Relaxed structures from a DFT study of Y on Ti's site in BaTiO3 (P4mm)

They can include metastable forms and reference structures, such as a clean host or a free molecule. Learned potentials proposed many of the starting structures, and made any amorphous part.

A periodic cell (Ba12O36Ti11Y, charge -1), relaxed in r2SCAN:
60
Lattice="-3.972 -7.944 -4.1134 3.972 -7.944 4.1134 -7.944 3.972 4.1134" pbc="T T T"
Ti -6.003 -5.957 -2.163
O -1.983 -11.948 -1.987
O -1.981 -8.124 -1.979
O -5.988 -7.947 -2.004
O -4.153 -5.951 -1.986
O -7.978 -5.944 -1.998
Ba -4.005 -7.972 -0.005
Ba -7.951 -3.981 -0.044
Ba -3.98 -3.95 -0.005
O -2.017 -13.894 0.097
O -1.973 -9.952 0.114
O -5.949 -9.923 0.073
O -9.936 -5.993 0.088
O -5.982 -5.942 0.117
O -5.926 -1.989 0.087
O -1.979 -1.96 0.133
O -1.988 -5.96 0.19
Ti -5.972 -9.932 2.019
Ti -1.997 -9.934 1.96
Ti -9.938 -5.996 1.951
Ti -5.97 -5.953 1.961
Ti -1.994 -5.956 2.028
Y -9.937 -1.988 2.043
Ti -5.924 -1.983 1.95
Ti -1.987 -1.977 1.995
O -5.952 -11.927 2.068
O -2.016 -11.894 2.116
O 1.997 -11.735 2.135
O -7.954 -9.927 2.075
O -3.948 -9.916 2.069
O 0.002 -9.892 2.089
O -5.946 -7.924 2.077
O -1.991 -7.941 2.126
O 1.994 -7.907 2.129
O -7.928 -5.995 2.104
O -3.969 -5.969 2.119
O -0.001 -5.96 2.112
O -5.923 -3.979 2.095
O -1.99 -3.979 2.123
O -7.769 -1.988 2.118
O -3.942 -1.998 2.109
O 0.001 -2.026 2.094
O -5.926 0.012 2.092
O -5.956 -9.927 3.962
Ba -7.962 -7.938 4.07
Ba -3.971 -7.935 4.072
Ba 0.003 -7.944 4.087
Ba -7.929 -3.983 4.102
Ba -3.968 -3.953 4.088
Ba -0.019 -3.961 4.094
Ba -7.941 0.015 4.103
Ba -3.962 -0.014 4.085
O -1.989 -5.967 4.208
O -5.959 -5.924 4.209
O -5.948 -1.98 4.229
Ti -1.998 -5.961 6.077
Ti -5.97 -5.916 6.068
Ti -5.966 -1.983 6.076
O -3.952 -5.92 6.212
Ba -3.99 -3.977 8.188

A periodic cell (Ba12O36Ti11Y, charge +1), relaxed in r2SCAN:
60
Lattice="-3.972 -7.944 -4.1134 3.972 -7.944 4.1134 -7.944 3.972 4.1134" pbc="T T T"
Ti -6.17 -5.945 -2.084
O -1.989 -11.916 -2.003
O -3.96 -9.966 -2.004
O -2.102 -8.005 -1.979
O -3.413 -7.277 -2.031
O -5.969 -7.895 -1.94
Ba -0.027 -7.92 -0.016
Ba -7.953 -3.944 -0.033
Ba -0.02 -3.909 0.002
O -1.973 -9.957 0.139
O -5.948 -9.919 0.094
O -9.958 -5.981 0.077
O -5.911 -5.922 0.059
Ba -3.961 -3.868 0.077
O -5.907 -1.966 0.09
O -1.898 -13.898 0.203
Ba -4.029 -8.03 0.229
O -2.011 -5.915 0.186
O -1.983 -1.92 0.167
Ti -9.976 -6.071 1.928
Ti -5.901 -1.945 1.941
Ti -6.041 -9.958 2.036
Ti -1.993 -9.907 1.986
Ti -5.953 -5.908 1.953
Ti -1.99 -5.893 2.029
Ti -1.959 -1.894 2.025
Y -9.836 -1.82 2.025
O -3.988 -13.839 2.096
O 1.873 -11.674 2.138
O -3.905 -9.994 2.12
O 0.007 -9.824 2.086
O -6.006 -7.87 2.083
O -1.991 -7.945 2.129
O 1.967 -7.875 2.072
O -8.018 -5.857 2.066
O -3.995 -5.939 2.127
O 0.012 -5.933 2.124
O -5.927 -3.955 2.086
O -1.979 -3.978 2.135
O -7.758 -1.975 2.105
O -3.933 -1.966 2.124
O -5.911 0.039 2.087
O -1.806 -11.99 2.156
O -5.98 -9.883 3.961
Ba -7.985 -7.887 4.017
Ba -3.971 -7.911 4.027
Ba -0.002 -7.917 4.082
Ba -3.971 -3.928 4.058
Ba -0.028 -3.938 4.109
Ba -3.967 -0.002 4.109
O -1.99 -5.955 4.199
O -6.001 -5.891 4.162
O -5.969 -1.944 4.216
Ti -2.096 -5.967 6.05
Ti -6.054 -5.869 6
Ti -5.998 -1.986 6.033
O -3.973 -5.965 6.142
O -2.003 -3.982 6.182
O -3.992 -1.964 6.163
Ba -4.034 -4.021 8.02

A periodic cell (Ba26O78Ti25Y, charge -1), relaxed in r2SCAN:
130
Lattice="11.9159 3.972 0 0 11.9159 -4.1134 3.972 0 12.3402" pbc="T T T"
O 5.99 13.894 -4.039
Ti 1.981 9.883 -2.191
Ti 5.95 9.931 -2.174
Ti 9.917 9.932 -2.17
Ti 9.93 13.9 -2.177
O 1.986 7.905 -2.014
O 5.965 7.929 -2.022
O 3.994 9.888 -2.032
O 7.949 9.908 -2.021
O 11.91 9.917 -2.02
O 1.984 11.73 -1.994
O 5.993 11.887 -2.028
O 9.922 11.897 -2.021
O 7.977 13.882 -2.005
O 11.9 13.859 -2.029
O 1.984 1.979 -0.163
Ba 3.979 3.979 -0.061
Ba 7.939 3.968 -0.053
Ba 11.899 7.954 -0.061
Ba 3.974 7.945 -0.043
Ba 7.928 7.948 -0.047
Ba 4 11.893 -0.011
Ba 7.942 11.915 -0.033
Ba 11.905 11.916 -0.042
O 1.981 5.985 0.081
O 5.953 5.958 0.089
O 9.892 5.958 0.068
O 1.985 9.907 0.119
O 5.956 9.929 0.1
O 9.921 9.931 0.094
O 9.934 13.901 0.108
Ti 5.999 1.982 1.93
Ti 1.979 5.998 1.93
Ti 5.947 5.952 1.939
Ti 9.879 5.953 1.923
Ti 9.923 9.923 1.94
Y 1.981 1.983 2.027
Ti 1.982 9.928 1.954
Ti 5.959 9.92 1.953
Ti 9.92 13.889 1.956
O 4.151 1.977 2.123
O 5.988 3.985 2.084
O 9.895 3.953 2.082
O 1.983 4.151 2.129
O 3.986 5.996 2.09
O 7.908 5.971 2.106
O 11.728 5.963 2.12
O 1.984 7.98 2.125
O 5.962 7.956 2.091
O 9.889 7.968 2.086
O 3.976 9.938 2.098
O 7.936 9.947 2.096
O 11.891 9.969 2.089
O 5.955 11.911 2.099
O 9.917 11.925 2.099
O 11.912 13.909 2.099
Ba 11.886 3.945 4.098
Ba 3.999 3.989 4.104
Ba 7.936 3.964 4.083
Ba 3.972 7.947 4.078
Ba 7.931 7.941 4.074
Ba 11.884 7.966 4.099
Ba 3.982 11.916 4.082
Ba 7.932 11.92 4.074
Ba 11.91 11.92 4.078
O 5.983 1.983 4.249
O 5.949 5.954 4.221
O 9.897 5.955 4.234
O 5.958 9.911 4.207
O 9.926 9.927 4.218
O 13.898 9.952 4.238
O 9.944 13.897 4.208
O 13.903 13.902 4.222
O 1.978 1.984 4.298
Ti 5.957 1.98 6.102
Ti 9.919 5.949 6.067
Ti 5.958 5.958 6.07
Ti 13.895 5.954 6.131
Ti 5.951 9.925 6.058
Ti 9.922 9.926 6.063
Ti 13.899 9.927 6.068
Ti 9.922 13.898 6.056
Ti 13.891 13.894 6.06
O 3.969 1.987 6.227
O 7.954 1.989 6.22
O 5.956 3.978 6.213
O 9.927 3.972 6.215
O 13.898 3.973 6.234
O 3.97 5.954 6.213
O 7.937 5.955 6.22
O 11.903 5.958 6.226
O 5.957 7.933 6.202
O 9.926 7.944 6.213
O 13.896 7.949 6.231
O 3.973 9.924 6.209
O 7.947 9.924 6.21
O 11.911 9.927 6.212
O 5.958 11.883 6.174
O 9.931 11.908 6.211
O 13.902 11.916 6.223
O 11.925 13.896 6.202
Ba 3.98 3.963 8.196
Ba 7.932 3.958 8.19
Ba 11.907 3.964 8.195
Ba 3.966 7.929 8.182
Ba 7.944 7.93 8.182
Ba 11.907 7.943 8.196
Ba 3.959 11.899 8.164
Ba 7.953 11.899 8.166
Ba 11.921 11.906 8.184
O 5.961 1.981 8.297
O 5.954 5.963 8.316
O 9.921 5.952 8.326
O 13.882 5.956 8.317
O 5.957 9.893 8.296
O 9.931 9.923 8.318
O 13.898 9.924 8.327
O 13.901 13.895 8.317
Ti 5.951 1.981 10.227
Ti 5.952 5.949 10.167
Ti 9.926 5.959 10.169
Ti 13.895 5.957 10.175
O 3.943 1.979 10.284
O 7.973 1.978 10.288
O 5.957 3.986 10.289
O 9.93 3.965 10.322
O 13.901 3.968 10.325
O 7.947 5.946 10.32
O 11.907 5.948 10.311
O 13.898 7.935 10.324

A periodic cell (Ba12O36Ti11Y, charge -1), relaxed in HSE06:
60
Lattice="-3.972 -7.944 -4.1134 3.972 -7.944 4.1134 -7.944 3.972 4.1134" pbc="T T T"
Ti -6 -5.959 -2.186
O -1.982 -11.946 -1.981
O -3.972 -9.971 -2.007
O -1.979 -8.131 -1.969
O -5.989 -7.952 -1.992
O -4.161 -5.953 -1.972
O -7.974 -5.943 -1.99
Ba -7.945 -3.98 -0.074
Ba -4.02 -7.984 -0.004
Ba -3.996 -3.94 -0.013
O -2.018 -13.896 0.119
O -1.97 -9.95 0.139
O -5.949 -9.922 0.11
O -9.934 -5.993 0.113
O -5.983 -5.941 0.141
O -5.92 -1.986 0.111
O -1.986 -5.959 0.186
O -1.981 -1.961 0.163
Ti -2.005 -9.938 1.938
Ti -9.943 -5.989 1.931
Ti -5.976 -5.955 1.937
Ti -5.934 -1.984 1.928
Ti -5.982 -9.935 2.013
Ti -2.001 -5.959 1.989
Y -9.939 -1.987 2.03
Ti -1.996 -1.98 1.979
O -5.946 -11.93 2.073
O -2.014 -11.891 2.122
O 2.002 -11.728 2.15
O -7.954 -9.927 2.081
O -3.944 -9.913 2.074
O 0.005 -9.886 2.098
O -5.944 -7.923 2.081
O -1.989 -7.942 2.127
O 1.994 -7.908 2.134
O -7.922 -5.994 2.113
O -3.965 -5.968 2.123
O -0.002 -5.96 2.112
O -5.92 -3.981 2.102
O -1.991 -3.983 2.129
O -7.762 -1.986 2.134
O -3.942 -2 2.124
O -5.923 0.014 2.095
O -5.953 -9.929 3.963
Ba -7.961 -7.936 4.046
Ba -3.971 -7.932 4.039
Ba 0.001 -7.94 4.074
Ba -7.925 -3.996 4.094
Ba -3.959 -3.953 4.079
Ba -0.021 -3.959 4.085
Ba -7.93 0.034 4.098
Ba -3.963 -0.013 4.077
O -1.985 -5.969 4.223
O -5.957 -5.917 4.23
O -5.95 -1.981 4.255
Ti -1.998 -5.964 6.046
Ti -5.975 -5.925 6.045
Ti -5.974 -1.983 6.055
O -3.942 -5.919 6.219
Ba -3.992 -3.98 8.162

A periodic cell (Ba12O36Ti11Y, net moment 1 μB), relaxed in HSE06:
60
Lattice="-3.972 -7.944 -4.1134 3.972 -7.944 4.1134 -7.944 3.972 4.1134" pbc="T T T"
Ti -5.984 -5.972 -2.183
O -1.98 -11.947 -1.984
O -3.971 -9.952 -2.004
O -1.93 -8.118 -1.971
O -5.988 -7.954 -1.987
O -4.148 -5.968 -1.997
Ba -7.951 -3.996 -0.089
Ba -4.002 -7.982 -0.013
Ba 0.002 -7.971 0.01
Ba -3.972 -3.961 -0.042
Ba -0.008 -3.927 0.038
O -2.029 -13.911 0.126
O -1.969 -9.953 0.141
O -5.952 -9.921 0.109
O -9.937 -5.982 0.121
O -5.988 -5.948 0.142
O -5.908 -2.025 0.091
O -1.979 -5.957 0.189
O -1.986 -1.954 0.173
Ti -2.031 -9.941 1.944
Ti -9.932 -5.98 1.933
Ti -5.984 -5.986 1.935
Ti -5.894 -2.112 1.903
Ti -6.008 -9.882 2.021
Ti -2.014 -5.952 1.998
Y -9.913 -1.981 2.024
Ti -1.978 -1.962 1.984
O -5.944 -11.934 2.067
O -2.041 -11.925 2.113
O 1.986 -11.729 2.148
O -7.933 -9.922 2.09
O -3.93 -9.914 2.074
O 0.012 -9.888 2.085
O -5.94 -7.927 2.08
O -1.993 -7.936 2.13
O 2.009 -7.914 2.14
O -7.91 -6.008 2.113
O -3.976 -5.953 2.111
O -0.001 -5.958 2.112
O -5.959 -3.974 2.096
O -2 -3.974 2.12
O -3.972 -1.97 2.121
O -7.715 -1.816 2.122
O -5.925 -0.014 2.103
O -4.062 1.909 2.126
O -5.933 -9.937 3.958
Ba -3.968 -7.926 4.03
Ba 0.004 -7.941 4.045
Ba -7.982 -7.938 4.065
Ba -3.966 -3.944 4.078
Ba -0.017 -3.946 4.067
Ba -3.966 -0.024 4.111
O -1.999 -5.951 4.215
O -5.953 -5.92 4.222
O -5.948 -2 4.268
Ti -6.001 -5.932 6.036
Ti -2.023 -5.833 6.036
Ti -5.993 -1.987 6.059
O -3.923 -5.955 6.223
Ba -4.004 -3.972 8.177

A periodic cell (Ba12O36Ti11Y, charge +1), relaxed in HSE06:
60
Lattice="-3.972 -7.944 -4.1134 3.972 -7.944 4.1134 -7.944 3.972 4.1134" pbc="T T T"
Ti -6.19 -5.939 -2.1
O -1.989 -11.915 -1.999
O -3.96 -9.976 -1.992
O -2.101 -8.007 -1.967
O -3.368 -7.293 -2.031
O -5.98 -7.898 -1.924
Ba -7.953 -3.94 -0.052
Ba -0.019 -3.901 0.003
O -5.947 -9.921 0.132
O -9.966 -5.99 0.104
O -5.919 -5.92 0.077
Ba -3.961 -3.856 0.076
O -5.895 -1.96 0.111
O -1.897 -13.902 0.23
O -1.965 -9.968 0.16
Ba -4.039 -8.041 0.213
O -2.001 -5.904 0.185
O -1.982 -1.912 0.208
Ti -9.976 -6.083 1.907
Ti -5.958 -5.911 1.92
Ti -5.902 -1.943 1.919
Ti -6.061 -9.975 2.036
Ti -1.996 -9.903 1.962
Ti -1.995 -5.882 1.991
Ti -1.966 -1.881 2.012
Y -9.818 -1.816 2.011
O -3.988 -13.832 2.098
O -3.883 -9.992 2.125
O -7.965 -9.908 2.063
O 0.014 -9.819 2.094
O -6.004 -7.856 2.082
O -1.994 -7.948 2.119
O 1.974 -7.876 2.085
O -8.019 -5.859 2.068
O -3.991 -5.942 2.116
O 0.011 -5.933 2.127
O -5.921 -3.958 2.079
O -1.985 -3.991 2.139
O -7.742 -1.977 2.118
O -3.933 -1.969 2.138
O -5.907 0.046 2.087
O -1.804 -12.002 2.17
O 1.881 -11.668 2.154
O -5.968 -9.871 3.96
Ba -7.99 -7.884 3.996
Ba -3.974 -7.906 3.987
Ba -3.973 -3.928 4.04
Ba -0.008 -7.907 4.063
Ba -7.966 -3.955 4.087
Ba -0.043 -3.931 4.101
Ba -3.965 -0.01 4.104
O -1.997 -5.957 4.211
O -6.005 -5.888 4.183
O -5.968 -1.947 4.246
Ti -2.113 -5.976 6.017
Ti -6.064 -5.876 5.977
Ti -6.01 -1.999 6.02
O -3.967 -5.957 6.152
O -2.009 -3.982 6.196
Ba -4.037 -4.017 8.028

A periodic cell (Ba12O36Ti11Y, charge +1), relaxed in DD-RSH-CAM:
60
Lattice="-3.972 -7.944 -4.1134 3.972 -7.944 4.1134 -7.944 3.972 4.1134" pbc="T T T"
Ti -6.211 -5.936 -2.088
O -1.994 -11.917 -2.001
O -3.961 -9.979 -1.987
O -2.076 -8.018 -1.966
O -3.324 -7.309 -2.028
O -5.984 -7.895 -1.915
Ba -7.953 -3.941 -0.054
Ba -0.02 -3.894 0.001
O -5.951 -9.919 0.142
O -9.974 -5.996 0.121
O -5.931 -5.923 0.08
Ba -3.96 -3.848 0.074
O -5.885 -1.959 0.113
O -1.964 -9.969 0.174
Ba -4.039 -8.041 0.206
O -1.992 -5.898 0.189
O -1.982 -1.914 0.232
O -1.912 -13.905 0.254
Ti -9.977 -6.087 1.912
Ti -5.959 -5.913 1.915
Ti -5.899 -1.942 1.913
Ti -6.074 -9.982 2.04
Ti -1.995 -9.893 1.966
Ti -1.996 -5.876 1.988
Ti -1.968 -1.872 2.025
Y -9.797 -1.815 2.008
O -4.002 -13.835 2.101
O 1.896 -11.662 2.141
O -3.874 -9.985 2.121
O -7.967 -9.911 2.065
O 0.021 -9.821 2.088
O -1.993 -7.95 2.113
O 1.968 -7.874 2.08
O -6 -7.847 2.076
O -8.02 -5.871 2.068
O -3.991 -5.943 2.106
O 0.011 -5.936 2.121
O -5.917 -3.96 2.069
O -1.988 -3.994 2.14
O -7.728 -1.974 2.111
O -3.935 -1.967 2.14
O -5.913 0.049 2.079
O -1.826 -12.01 2.176
O -5.963 -9.87 3.946
Ba -7.994 -7.885 3.994
Ba -3.972 -7.901 3.972
Ba -3.977 -3.93 4.034
Ba -0.009 -7.91 4.056
Ba -7.962 -3.958 4.082
Ba -0.048 -3.929 4.096
Ba -3.974 -0.015 4.108
O -2.002 -5.956 4.216
O -6.007 -5.882 4.181
O -5.971 -1.95 4.251
Ti -2.111 -5.977 6.014
Ti -6.06 -5.876 5.969
Ti -6.015 -1.998 6.014
O -3.961 -5.949 6.15
O -2.015 -3.975 6.192
Ba -4.046 -4.017 8.037

A periodic cell (Ba12O36Ti11Y, charge -1), relaxed in DD-RSH-CAM:
60
Lattice="-3.972 -7.944 -4.1134 3.972 -7.944 4.1134 -7.944 3.972 4.1134" pbc="T T T"
Ti -5.995 -5.96 -2.185
O -1.983 -11.946 -1.983
O -3.971 -9.969 -2.01
O -1.98 -8.13 -1.978
O -5.987 -7.952 -1.997
O -4.161 -5.953 -1.981
O -7.974 -5.944 -1.994
Ba -7.946 -3.981 -0.083
Ba -4.024 -7.988 -0.003
Ba -3.997 -3.94 -0.016
O -2.019 -13.898 0.128
O -1.968 -9.951 0.149
O -5.949 -9.922 0.121
O -9.935 -5.993 0.126
O -5.919 -1.986 0.119
O -1.986 -5.955 0.199
O -5.983 -5.941 0.151
O -1.98 -1.963 0.175
Ti -2.005 -9.936 1.939
Ti -9.945 -5.984 1.933
Ti -5.975 -5.952 1.938
Ti -5.934 -1.982 1.928
Ti -5.982 -9.934 2.026
Ti -1.999 -5.955 1.995
Y -9.937 -1.986 2.033
Ti -1.997 -1.977 1.979
O -5.949 -11.932 2.074
O -2.012 -11.888 2.117
O 1.999 -11.726 2.139
O -7.952 -9.929 2.083
O -3.935 -9.913 2.077
O 0.007 -9.888 2.091
O -5.945 -7.916 2.081
O -1.988 -7.935 2.125
O 1.993 -7.908 2.129
O -7.918 -5.992 2.112
O -3.958 -5.968 2.121
O 0 -5.96 2.11
O -5.921 -3.98 2.098
O -1.99 -3.983 2.124
O -7.759 -1.987 2.127
O -3.939 -2 2.12
O -5.924 0.016 2.091
O -5.956 -9.933 3.966
Ba -7.963 -7.941 4.036
Ba -3.974 -7.937 4.032
Ba 0.002 -7.945 4.069
Ba -7.928 -3.993 4.091
Ba -3.958 -3.95 4.074
Ba -0.028 -3.957 4.082
Ba -7.93 0.033 4.093
Ba -3.962 -0.018 4.074
O -1.986 -5.972 4.235
O -5.959 -5.918 4.237
O -5.952 -1.981 4.267
Ti -1.998 -5.964 6.048
Ti -5.978 -5.928 6.041
Ti -5.973 -1.982 6.058
O -3.942 -5.921 6.215
Ba -3.997 -3.984 8.153

A periodic cell (Ba12O36Ti11Y, net moment 1 μB), relaxed in DD-RSH-CAM:
60
Lattice="-3.972 -7.944 -4.1134 3.972 -7.944 4.1134 -7.944 3.972 4.1134" pbc="T T T"
Ti -5.992 -5.971 -2.184
O -1.981 -11.949 -1.984
O -3.977 -9.956 -2.007
O -1.94 -8.129 -1.977
O -5.991 -7.954 -1.988
O -4.161 -5.965 -2.002
Ba -7.951 -4 -0.095
Ba -4.003 -7.984 -0.018
Ba -0.001 -7.969 0.006
Ba -3.965 -3.965 -0.05
Ba -0.011 -3.932 0.034
O -2.033 -13.907 0.132
O -5.954 -9.917 0.119
O -9.939 -5.983 0.128
O -5.904 -2.037 0.098
O -1.97 -9.952 0.155
O -5.987 -5.953 0.153
O -1.981 -5.958 0.201
O -1.987 -1.957 0.188
Ti -2.03 -9.94 1.949
Ti -9.937 -5.985 1.93
Ti -5.985 -5.991 1.938
Ti -5.901 -2.133 1.901
Ti -6.009 -9.879 2.023
Ti -2.015 -5.952 2
Y -9.911 -1.975 2.026
Ti -1.989 -1.958 1.988
O -5.949 -11.927 2.064
O -2.037 -11.921 2.108
O 1.992 -11.718 2.142
O -7.93 -9.918 2.089
O -3.925 -9.913 2.074
O 0.02 -9.886 2.083
O -5.941 -7.927 2.079
O -1.99 -7.935 2.13
O 2.008 -7.91 2.138
O -7.91 -6.008 2.11
O -3.974 -5.96 2.112
O 0.002 -5.958 2.112
O -5.949 -3.985 2.089
O -2 -3.975 2.118
O -3.979 -1.972 2.12
O -7.707 -1.846 2.117
O -5.921 -0.013 2.103
O -4.063 1.923 2.124
O -5.934 -9.936 3.948
Ba -3.962 -7.926 4.033
Ba 0.002 -7.942 4.044
Ba -7.983 -7.935 4.065
Ba -3.97 -3.939 4.073
Ba -0.015 -3.941 4.061
Ba -3.968 -0.022 4.107
O -5.951 -5.916 4.229
O -1.996 -5.939 4.222
O -5.948 -2.001 4.275
Ti -5.995 -5.929 6.033
Ti -2.013 -5.815 6.033
Ti -5.992 -1.984 6.056
O -3.908 -5.952 6.221
Ba -4.012 -3.974 8.177
